Relaxed structures: HfNb2Sn

Films of HfNb2Sn with (010) faces were cut to different thicknesses. Each has the bulk's composition, and bare surfaces. Indices refer to the conventional cell of the ordered crystal (P21/m). The in-plane lattice was held at the bulk's, and all atoms relaxed.

HfNb2Sn (P21/m), relaxed in r2SCAN:
{"group": "P2_1/m", "cell": {"a": 4.293, "b": 3.698, "c": 10.403, "beta": 101.61}, "sites": [["Hf", "2e", 0.1887, 0.75, 0.3883], ["Nb", "2e", 0.0579, 0.25, 0.1187], ["Nb", "2e", 0.4455, 0.25, 0.8885], ["Sn", "2e", 0.3414, 0.75, 0.6743]]}

The (010) surface of HfNb2Sn (P21/m), 3.6 Å film, relaxed in r2SCAN:
8
Lattice="10.3996 -0.0178 0 -0.8532 4.2076 0 0 0 14.8054" pbc="T T F"
Sn 6.607 1.39 6.177
Nb 8.167 3.902 6.471
Nb 0.514 2.298 6.657
Hf 3.56 0.737 6.792
Hf 5.986 3.453 8.013
Nb 9.032 1.892 8.149
Nb 1.38 0.288 8.335
Sn 2.939 2.8 8.628

The (010) surface of HfNb2Sn (P21/m), 3.6 Å film, relaxed in PBEsol:
8
Lattice="10.2998 -0.0016 0 -0.8384 4.2339 0 0 0 14.8054" pbc="T T F"
Sn 6.565 1.432 6.234
Nb 8.138 3.956 6.49
Nb 0.466 2.301 6.63
Hf 3.408 0.706 6.745
Hf 6.053 3.526 8.06
Nb 8.995 1.932 8.176
Nb 1.323 0.276 8.315
Sn 2.896 2.8 8.572

The (010) surface of HfNb2Sn (P21/m), 5.4 Å film, relaxed in r2SCAN:
12
Lattice="10.3996 -0.0178 0 -0.8532 4.2076 0 0 0 16.6108" pbc="T T F"
Sn 6.846 1.458 6.098
Nb 0.372 2.268 6.589
Nb 8.482 3.967 6.686
Hf 4.146 0.844 6.808
Nb 1.154 0.232 8.305
Nb 8.685 1.82 8.305
Sn 2.671 2.732 8.305
Hf 5.605 3.379 8.305
Hf 4.146 0.844 9.803
Nb 8.482 3.967 9.925
Nb 0.372 2.268 10.021
Sn 6.846 1.458 10.513

The (010) surface of HfNb2Sn (P21/m), 5.4 Å film, relaxed in PBEsol:
12
Lattice="10.2998 -0.0016 0 -0.8384 4.2339 0 0 0 16.6108" pbc="T T F"
Sn 6.806 1.507 6.117
Nb 0.35 2.274 6.643
Nb 8.394 4.013 6.725
Hf 4.126 0.835 6.846
Nb 1.141 0.229 8.305
Nb 8.603 1.851 8.305
Sn 2.643 2.734 8.305
Hf 5.554 3.422 8.305
Hf 4.126 0.835 9.765
Nb 8.394 4.013 9.885
Nb 0.35 2.274 9.968
Sn 6.806 1.507 10.494

The (010) surface of HfNb2Sn (P21/m), 7.2 Å film, relaxed in r2SCAN:
16
Lattice="10.3996 -0.0178 0 -0.8532 4.2076 0 0 0 18.4161" pbc="T T F"
Sn 6.967 1.472 6.08
Nb 8.6 3.999 6.645
Hf 4.223 0.866 6.709
Nb 0.532 2.293 6.657
Hf 5.759 3.421 8.153
Nb 1.264 0.254 8.347
Nb 8.807 1.85 8.337
Sn 2.91 2.786 8.277
Sn 6.636 1.403 10.139
Nb 0.739 2.34 10.079
Nb 8.282 3.936 10.069
Hf 3.788 0.769 10.263
Hf 5.323 3.324 11.707
Nb 0.946 0.19 11.771
Nb 9.015 1.897 11.759
Sn 2.579 2.718 12.337

The (010) surface of HfNb2Sn (P21/m), 7.2 Å film, relaxed in PBEsol:
16
Lattice="10.2998 -0.0016 0 -0.8384 4.2339 0 0 0 18.4161" pbc="T T F"
Sn 7.009 1.529 6.084
Nb 0.496 2.307 6.697
Nb 8.557 4.04 6.717
Hf 4.298 0.892 6.771
Hf 5.78 3.48 8.147
Nb 1.256 0.257 8.342
Sn 2.921 2.811 8.273
Nb 8.729 1.878 8.4
Nb 0.733 2.354 10.017
Sn 6.54 1.421 10.143
Nb 8.206 3.976 10.074
Hf 3.681 0.752 10.269
Hf 5.164 3.341 11.645
Nb 0.904 0.192 11.699
Nb 8.965 1.925 11.719
Sn 2.453 2.703 12.332
